Relaxed structures: Zn5SSe2Te2

A uniaxial stress strained Zn5SSe2Te2 along [100]. Positive strain is tensile. Indices refer to the conventional cell of the ordered crystal (Imm2). On the tetragonal axes of the simpler crystal in which S and Se aren't told apart, [100] is of the type <100>. The atoms and the rest of the lattice relaxed, so that the only stress is the imposed one.

Zn5SSe2Te2 (Imm2), -0.8% uniaxial strain along [100], relaxed in r2SCAN (VASP):
{"group": "Imm2", "cell": {"a": 4.075, "b": 4.109, "c": 28.901}, "sites": [["S", "2a", 0, 0, 0.5468], ["Se", "2a", 0, 0, 0.7491], ["Se", "2a", 0, 0, 0.9565], ["Te", "2a", 0, 0, 0.1454], ["Te", "2a", 0, 0, 0.3529], ["Zn", "2b", 0, 0.5, 0.0039], ["Zn", "2b", 0, 0.5, 0.2006], ["Zn", "2b", 0, 0.5, 0.4083], ["Zn", "2b", 0, 0.5, 0.5896], ["Zn", "2b", 0, 0.5, 0.797]]}

Zn5SSe2Te2 (Imm2), -0.8% uniaxial strain along [100], relaxed in PBEsol (VASP):
{"group": "Imm2", "cell": {"a": 4.05, "b": 4.084, "c": 28.742}, "sites": [["S", "2b", 0, 0.5, 0.5468], ["Se", "2b", 0, 0.5, 0.7491], ["Se", "2b", 0, 0.5, 0.9565], ["Te", "2b", 0, 0.5, 0.1454], ["Te", "2b", 0, 0.5, 0.3529], ["Zn", "2a", 0, 0, 0.004], ["Zn", "2a", 0, 0, 0.2006], ["Zn", "2a", 0, 0, 0.4083], ["Zn", "2a", 0, 0, 0.5894], ["Zn", "2a", 0, 0, 0.797]]}

Zn5SSe2Te2 (Imm2), -1.6% uniaxial strain along [100], relaxed in r2SCAN (VASP):
{"group": "Imm2", "cell": {"a": 4.042, "b": 4.109, "c": 29.03}, "sites": [["S", "2b", 0, 0.5, 0.5469], ["Se", "2b", 0, 0.5, 0.7492], ["Se", "2b", 0, 0.5, 0.9566], ["Te", "2b", 0, 0.5, 0.1456], ["Te", "2b", 0, 0.5, 0.353], ["Zn", "2a", 0, 0, 0.0038], ["Zn", "2a", 0, 0, 0.2005], ["Zn", "2a", 0, 0, 0.4081], ["Zn", "2a", 0, 0, 0.5895], ["Zn", "2a", 0, 0, 0.7968]]}

Zn5SSe2Te2 (Imm2), -1.6% uniaxial strain along [100], relaxed in PBEsol (VASP):
{"group": "Imm2", "cell": {"a": 4.018, "b": 4.084, "c": 28.877}, "sites": [["S", "2b", 0, 0.5, 0.547], ["Se", "2b", 0, 0.5, 0.7492], ["Se", "2b", 0, 0.5, 0.9566], ["Te", "2b", 0, 0.5, 0.1456], ["Te", "2b", 0, 0.5, 0.353], ["Zn", "2a", 0, 0, 0.0039], ["Zn", "2a", 0, 0, 0.2005], ["Zn", "2a", 0, 0, 0.4081], ["Zn", "2a", 0, 0, 0.5893], ["Zn", "2a", 0, 0, 0.7968]]}

Zn5SSe2Te2 (Imm2), -2.4% uniaxial strain along [100], relaxed in r2SCAN (VASP):
{"group": "Imm2", "cell": {"a": 4.009, "b": 4.109, "c": 29.166}, "sites": [["S", "2b", 0, 0.5, 0.5471], ["Se", "2b", 0, 0.5, 0.7494], ["Se", "2b", 0, 0.5, 0.9566], ["Te", "2b", 0, 0.5, 0.1458], ["Te", "2b", 0, 0.5, 0.3531], ["Zn", "2a", 0, 0, 0.0036], ["Zn", "2a", 0, 0, 0.2004], ["Zn", "2a", 0, 0, 0.4078], ["Zn", "2a", 0, 0, 0.5894], ["Zn", "2a", 0, 0, 0.7967]]}

Zn5SSe2Te2 (Imm2), -2.4% uniaxial strain along [100], relaxed in PBEsol (VASP):
{"group": "Imm2", "cell": {"a": 3.985, "b": 4.084, "c": 29.01}, "sites": [["S", "2b", 0, 0.5, 0.5472], ["Se", "2b", 0, 0.5, 0.7494], ["Se", "2b", 0, 0.5, 0.9567], ["Te", "2b", 0, 0.5, 0.1458], ["Te", "2b", 0, 0.5, 0.3531], ["Zn", "2a", 0, 0, 0.0037], ["Zn", "2a", 0, 0, 0.2004], ["Zn", "2a", 0, 0, 0.4079], ["Zn", "2a", 0, 0, 0.5893], ["Zn", "2a", 0, 0, 0.7967]]}

Zn5SSe2Te2 (Imm2), -2.4% uniaxial strain along [100], other dimensions held, relaxed in r2SCAN (VASP):
{"group": "Imm2", "cell": {"a": 4.009, "b": 4.109, "c": 28.772}, "sites": [["S", "2b", 0, 0.5, 0.5471], ["Se", "2b", 0, 0.5, 0.7493], ["Se", "2b", 0, 0.5, 0.9568], ["Te", "2b", 0, 0.5, 0.1457], ["Te", "2b", 0, 0.5, 0.3531], ["Zn", "2a", 0, 0, 0.0038], ["Zn", "2a", 0, 0, 0.2003], ["Zn", "2a", 0, 0, 0.408], ["Zn", "2a", 0, 0, 0.5892], ["Zn", "2a", 0, 0, 0.7965]]}

Zn5SSe2Te2 (Imm2), -2.4% uniaxial strain along [100], other dimensions held, relaxed in PBEsol (VASP):
{"group": "Imm2", "cell": {"a": 3.985, "b": 4.084, "c": 28.605}, "sites": [["S", "2a", 0, 0, 0.5471], ["Se", "2a", 0, 0, 0.7494], ["Se", "2a", 0, 0, 0.9568], ["Te", "2a", 0, 0, 0.1457], ["Te", "2a", 0, 0, 0.3532], ["Zn", "2b", 0, 0.5, 0.0038], ["Zn", "2b", 0, 0.5, 0.2003], ["Zn", "2b", 0, 0.5, 0.408], ["Zn", "2b", 0, 0.5, 0.589], ["Zn", "2b", 0, 0.5, 0.7966]]}
